Relaxed structures: V2O5

In V2O5, one V atom in 8 was replaced by Co, Ni or Pt. All runs used one cell of 28 atoms, in which the atoms and the lattice relaxed.

Co substituting for V in V2O5 (C2/c), 1 in 8, spin-polarized, relaxed in HSE06:
28
Lattice="5.8437 -2.2744 0.0186 -1.2222 4.538 5.066 -1.3193 -4.8105 5.2917" pbc="T T T"
V 1.439 -1.048 1.303
O -0.318 -0.556 1.364
O 2.96 -2.011 1.947
O 0.603 -2.766 2.563
O 3.989 0.304 2.584
O 1.596 -0.415 3.233
V 0.74 -3.592 3.886
O 4.845 -1.832 3.859
V 3.239 -1.311 3.911
Co 0.765 1.081 4.004
O 2.434 1.898 4.411
O 2.314 -2.761 4.521
O 0.092 2.512 5.049
O -0.007 -2.145 5.154
O 3.264 -0.357 5.244
O 3.192 -5.037 5.329
O 0.899 0.232 5.732
O 0.857 -4.477 5.965
V 0.161 -1.158 6.403
O -1.599 -0.717 6.513
V 2.722 1.081 6.46
V 2.643 -3.622 6.555
O 1.616 -2.171 7.131
O 2.648 0.15 7.752
O -0.68 -2.952 7.871
O 0.279 -0.544 8.387
O 3.585 -1.948 9.053
V 1.953 -1.494 9.085

Co substituting for V in V2O5 (C2/c), 1 in 8, spin-polarized, relaxed in PBEsol:
28
Lattice="5.8962 -2.2777 0.0202 -1.216 4.5853 5.0265 -1.2866 -4.7067 5.1192" pbc="T T T"
O 5.57 -2.79 1.325
V 1.399 -1.052 1.291
O 3.004 -1.987 1.887
O 0.655 -2.651 2.449
O 3.987 0.275 2.614
O 1.604 -0.38 3.184
V 0.759 -3.536 3.798
O 4.952 -1.793 3.808
V 3.326 -1.24 3.812
Co 0.789 1.154 3.916
O 2.38 -2.704 4.417
O 2.453 1.93 4.37
O 0.107 2.573 4.94
O 0.032 -2.081 5.001
O 3.285 -4.953 5.21
O 3.32 -0.284 5.183
O 0.937 0.314 5.66
O 0.936 -4.35 5.797
V 0.146 -1.111 6.313
V 2.744 1.15 6.346
V 2.678 -3.509 6.381
O 4.318 -2.886 6.392
O 1.719 -2.057 6.963
O -0.599 -2.749 7.598
O 2.69 0.196 7.679
O 0.348 -0.435 8.251
O 3.709 -1.853 8.89
V 2.056 -1.334 8.886

Co substituting for V in V2O5 (C2/c), 1 in 8, spin-polarized, relaxed in r2SCAN:
28
Lattice="5.889 -2.2777 0.0081 -1.2274 4.5787 5.0507 -1.3084 -4.7394 5.1775" pbc="T T T"
V 1.409 -1.05 1.285
O -0.326 -0.513 1.323
O 2.994 -1.996 1.896
O 0.63 -2.693 2.468
O 3.993 0.294 2.621
O 1.597 -0.393 3.201
V 0.744 -3.553 3.816
O 4.918 -1.818 3.823
V 3.296 -1.259 3.85
Co 0.771 1.139 3.938
O 2.357 -2.722 4.447
O 2.445 1.926 4.384
O 0.003 -2.09 5.038
O 0.084 2.571 4.966
O 3.307 -0.312 5.219
O 3.26 -4.989 5.26
O 0.918 0.298 5.687
O 0.903 -4.386 5.851
V 0.142 -1.119 6.336
V 2.661 -3.544 6.447
O -1.597 -0.632 6.428
V 2.734 1.136 6.394
O 1.682 -2.086 7.013
O -0.644 -2.819 7.684
O 2.674 0.197 7.724
O 0.313 -0.465 8.303
O 3.663 -1.885 8.944
V 2.014 -1.374 8.962

Co substituting for V in V2O5 (C2/c), 1 in 8, spin-polarized, relaxed in r2SCAN+rVV10 (doubtful):
28
Lattice="5.953 -2.2747 0.0099 -1.2254 4.6085 5.0677 -1.2935 -4.6624 5.101" pbc="T T T"
V 1.454 -1.093 1.217
O -0.297 -0.499 1.307
O 3.033 -1.962 1.868
O 0.678 -2.605 2.441
O 3.969 0.29 2.65
O 1.595 -0.318 3.19
V 0.752 -3.517 3.779
O 4.902 -1.862 3.843
V 3.368 -1.249 3.848
Co 0.797 1.099 3.885
O 2.371 -2.659 4.442
O 2.543 2.028 4.425
O 0.091 2.606 4.926
O 0.017 -2.021 5.006
O 3.345 -4.877 5.211
O 3.368 -0.253 5.204
O 0.946 0.34 5.662
O 0.954 -4.319 5.763
V 0.171 -1.081 6.318
V 2.724 -3.438 6.398
O 4.352 -2.846 6.438
V 2.834 1.21 6.351
O 1.735 -1.996 6.961
O -0.639 -2.749 7.573
O 2.743 0.273 7.686
O 0.362 -0.36 8.275
V 2.096 -1.236 8.936
O -2.188 0.496 8.898

Ni substituting for V in V2O5 (C2/c), 1 in 8, spin-polarized, relaxed in HSE06:
28
Lattice="5.8595 -2.2764 0.0071 -1.2168 4.587 5.0811 -1.2923 -4.7101 5.1777" pbc="T T T"
O 5.52 -2.827 1.311
V 1.407 -1.041 1.269
O 2.973 -1.977 1.907
O 0.635 -2.677 2.491
O 3.979 0.305 2.606
O 1.592 -0.35 3.215
V 0.79 -3.527 3.813
O 4.907 -1.774 3.817
V 3.3 -1.223 3.874
Ni 0.793 1.128 4.031
O 2.43 1.919 4.422
O 2.346 -2.692 4.463
O 0.107 2.593 5.002
O 0.008 -2.05 5.071
O 3.237 -4.967 5.241
O 3.302 -0.314 5.218
O 0.927 0.299 5.737
O 0.891 -4.365 5.846
V 0.154 -1.15 6.376
V 2.701 1.17 6.432
V 2.668 -3.508 6.457
O 4.269 -2.898 6.45
O 1.682 -2.068 7.039
O -0.634 -2.812 7.599
O 2.661 0.227 7.733
O 0.319 -0.399 8.337
O 3.636 -1.827 8.976
V 2.025 -1.339 8.999

Ni substituting for V in V2O5 (C2/c), 1 in 8, spin-polarized, relaxed in PBEsol:
28
Lattice="5.9017 -2.2856 0.0137 -1.2177 4.6115 5.0316 -1.2739 -4.6724 5.0753" pbc="T T T"
O 5.568 -2.801 1.279
V 1.368 -1.034 1.282
O 3.018 -1.981 1.872
O 0.673 -2.62 2.417
O 3.989 0.279 2.62
O 1.61 -0.372 3.162
V 0.783 -3.513 3.767
V 3.357 -1.214 3.806
O -0.921 0.504 3.762
Ni 0.806 1.18 3.958
O 2.396 -2.68 4.396
O 2.457 1.942 4.373
O 0.119 2.617 4.918
O 0.04 -2.04 4.962
O 3.3 -4.934 5.181
O 3.339 -0.275 5.169
O 0.954 -4.305 5.746
O 0.961 0.342 5.681
V 2.674 -3.47 6.341
V 0.112 -1.136 6.319
V 2.704 1.188 6.338
O 4.321 -2.85 6.356
O 1.733 -2.033 6.936
O -0.593 -2.721 7.438
O 2.699 0.23 7.671
O 0.371 -0.364 8.234
O -2.176 0.482 8.843
V 2.082 -1.274 8.86

Ni substituting for V in V2O5 (C2/c), 1 in 8, spin-polarized, relaxed in r2SCAN+rVV10:
28
Lattice="5.8824 -2.2748 -0.0099 -1.2331 4.5918 5.0273 -1.3002 -4.6759 5.0898" pbc="T T T"
O 5.546 -2.776 1.26
V 1.367 -1.029 1.259
O 2.998 -1.967 1.858
O 0.64 -2.645 2.393
O 3.989 0.305 2.626
O 1.593 -0.365 3.158
V 0.755 -3.514 3.747
V 3.321 -1.218 3.813
O -0.941 0.475 3.769
Ni 0.779 1.153 3.959
O 2.364 -2.684 4.383
O 2.431 1.924 4.353
O 0 -2.026 4.938
O 0.083 2.613 4.889
O 3.266 -4.95 5.196
O 3.318 -0.303 5.184
O 0.933 0.341 5.669
O 0.912 -4.303 5.752
O 4.283 -2.84 6.341
V 0.097 -1.129 6.287
V 2.683 1.181 6.342
V 2.643 -3.474 6.355
O 1.694 -2.033 6.921
O -0.665 -2.763 7.43
O 2.667 0.246 7.68
O 0.324 -0.392 8.227
O 3.665 -1.829 8.838
V 2.024 -1.297 8.866

Pt substituting for V in V2O5 (C2/c), 1 in 8, spin-polarized, relaxed in HSE06:
28
Lattice="6.0662 -2.3997 0.0841 -1.2332 4.7375 5.2422 -1.1246 -4.5852 5.1305" pbc="T T T"
O 5.788 -2.933 1.316
V 1.303 -1.06 1.266
O 3.244 -2.1 1.941
O 0.872 -2.498 2.558
O 3.995 0.211 2.711
O 1.705 -0.275 3.258
V 1.008 -3.475 3.865
O 5.158 -1.882 3.927
V 3.609 -1.23 3.966
Pt 0.899 1.21 4.175
O 2.556 -2.646 4.558
O 2.64 2 4.629
O 3.575 -4.931 5.212
O 0.181 -1.923 5.151
O 0.127 2.692 5.173
O 3.58 -0.318 5.264
O 1.141 -4.289 5.865
O 1.166 0.383 5.959
V 2.831 -3.336 6.542
O 4.494 -2.829 6.533
V 0.06 -1.218 6.581
V 2.73 1.26 6.595
O 2.016 -1.987 7.158
O -0.435 -2.465 7.594
O 2.876 0.295 7.901
O 0.456 -0.139 8.506
O -2.034 0.737 9.114
V 2.442 -1.118 9.163

Pt substituting for V in V2O5 (C2/c), 1 in 8, spin-polarized, relaxed in PBEsol:
28
Lattice="6.0005 -2.3384 0.0567 -1.2336 4.6369 5.1008 -1.2117 -4.6609 5.1276" pbc="T T T"
V 1.346 -1.026 1.309
O -0.307 -0.51 1.291
O 3.111 -2.026 1.902
O 0.759 -2.622 2.456
O 4.048 0.241 2.649
O 1.686 -0.384 3.188
V 0.859 -3.516 3.818
O 5.041 -1.893 3.871
V 3.435 -1.239 3.861
Pt 0.836 1.131 4.059
O 2.472 -2.675 4.463
O 2.567 1.952 4.48
O 0.136 -2.045 5.026
O 0.077 2.632 5.006
O 3.427 -4.919 5.223
O 3.453 -0.29 5.204
O 1.049 -4.331 5.84
O 1.095 0.307 5.84
V 2.78 -3.424 6.45
O 4.438 -2.85 6.442
V 0.048 -1.33 6.506
V 2.73 1.182 6.461
O 1.9 -2.024 7.054
O -0.535 -2.63 7.478
O 2.792 0.237 7.8
O 0.428 -0.345 8.372
V 2.233 -1.227 8.986
O -2.132 0.554 8.956

Pt substituting for V in V2O5 (C2/c), 1 in 8, spin-polarized, relaxed in r2SCAN:
28
Lattice="6.0252 -2.3543 0.0577 -1.2405 4.6629 5.1541 -1.1953 -4.6394 5.1435" pbc="T T T"
O 5.723 -2.865 1.324
V 1.326 -1.041 1.28
O 3.148 -2.038 1.912
O 0.779 -2.593 2.476
O 4.04 0.243 2.689
O 1.689 -0.354 3.212
V 0.895 -3.501 3.832
O 5.077 -1.913 3.88
V 3.498 -1.237 3.91
Pt 0.856 1.141 4.092
O 2.489 -2.665 4.498
O 2.587 1.97 4.526
O 0.081 2.645 5.041
O 0.136 -1.998 5.062
O 3.469 -4.923 5.249
O 3.5 -0.309 5.242
O 1.062 -4.324 5.867
O 1.112 0.332 5.893
V 2.8 -3.396 6.501
O 4.45 -2.83 6.487
V 0.05 -1.312 6.542
V 2.715 1.205 6.518
O 1.922 -2.01 7.098
O -0.525 -2.6 7.51
O 2.815 0.268 7.86
O 0.423 -0.292 8.436
O -2.12 0.598 9.026
V 2.283 -1.187 9.067

Pt substituting for V in V2O5 (C2/c), 1 in 8, spin-polarized, relaxed in r2SCAN+rVV10:
28
Lattice="6.0019 -2.338 0.0428 -1.2456 4.6372 5.1153 -1.2102 -4.626 5.1135" pbc="T T T"
O 5.695 -2.832 1.307
V 1.324 -1.032 1.266
O 3.12 -2.013 1.889
O 0.756 -2.602 2.433
O 4.032 0.255 2.677
O 1.677 -0.368 3.186
V 0.864 -3.494 3.797
O 5.044 -1.918 3.841
V 3.466 -1.233 3.879
Pt 0.837 1.127 4.051
O 2.466 -2.66 4.459
O 2.566 1.956 4.482
O 0.118 -1.989 4.997
O 0.061 2.638 4.979
O 3.442 -4.907 5.23
O 3.473 -0.308 5.218
O 1.041 -4.301 5.826
O 1.089 0.328 5.852
O 4.422 -2.801 6.432
V 2.779 -3.382 6.452
V 0.036 -1.314 6.487
V 2.7 1.201 6.47
O 1.89 -1.993 7.041
O -0.551 -2.612 7.436
O 2.794 0.275 7.818
O 0.408 -0.316 8.377
V 2.237 -1.189 9
O -2.138 0.569 8.964
